Relaxed structures: Fe4Pt3Ni7

The amount of Mn in Fe4Pt3Ni7 was varied, by putting it in place of one Ni atom (site 1 of 4) in cells of 28 and 14 atoms. In each cell the atoms and the lattice relaxed.

Mn substituting for Ni (site 1 of 4) in Fe4Pt3Ni7 (P4/mmm), 7.14% Mn, spin-polarized, relaxed in PBEsol:
28
Lattice="-2.5988 2.5988 0 -2.5988 -2.5988 0 2.5988 0 24.5892" pbc="T T T"
Pt -2.599 0 0.019
Pt 0 0 0.019
Ni -1.299 -1.299 1.874
Ni -1.299 1.299 1.907
Pt -2.599 0 3.737
Pt 0 0 3.737
Ni -1.299 -1.299 5.626
Ni -1.299 1.299 5.618
Fe -2.599 0 7.281
Fe 0 0 7.281
Ni -1.299 1.299 8.949
Ni -1.299 -1.299 8.95
Fe -2.599 0 10.62
Fe 0 0 10.62
Ni -1.299 -1.299 12.291
Ni -1.299 1.299 12.29
Fe -2.599 0 13.962
Fe 0 0 13.962
Ni -1.299 -1.299 15.632
Ni -1.299 1.299 15.634
Fe -2.599 0 17.302
Fe 0 0 17.302
Ni -1.299 -1.299 18.941
Ni -1.299 1.299 18.965
Pt -2.599 0 20.849
Pt 0 0 20.849
Mn -1.299 -1.299 22.72
Ni -1.299 1.299 22.724

Mn substituting for Ni (site 1 of 4) in Fe4Pt3Ni7 (P4/mmm), 14.3% Mn, spin-polarized, relaxed in PBEsol:
14
Lattice="2.5941 0 0 0 2.5941 0 0 0 24.6138" pbc="T T T"
Ni 1.297 1.297 1.881
Pt 0 0 3.736
Ni 1.297 1.297 5.63
Fe 0 0 7.288
Ni 1.297 1.297 8.959
Fe 0 0 10.633
Ni 1.297 1.297 12.306
Fe 0 0 13.98
Ni 1.297 1.297 15.654
Fe 0 0 17.325
Ni 1.297 1.297 18.975
Pt 0 0 20.892
Mn 1.297 1.297 22.746
Pt 0 0 24.598

Mn substituting for Ni (site 1 of 4) in Fe4Pt3Ni7 (P4/mmm), 14.3% Mn, spin-polarized, relaxed in HSE06 (doubtful):
14
Lattice="2.7586 0 0 0 2.7586 0 0 0 23.6917" pbc="T T T"
Pt 0 0 0.121
Ni 1.379 1.379 1.9
Pt 0 0 3.68
Ni 1.379 1.379 5.47
Fe 0 0 6.995
Ni 1.379 1.379 8.62
Fe 0 0 10.218
Ni 1.379 1.379 11.831
Fe 0 0 13.437
Ni 1.379 1.379 15.032
Fe 0 0 16.658
Ni 1.379 1.379 18.18
Pt 0 0 19.974
Mn 1.379 1.379 21.878
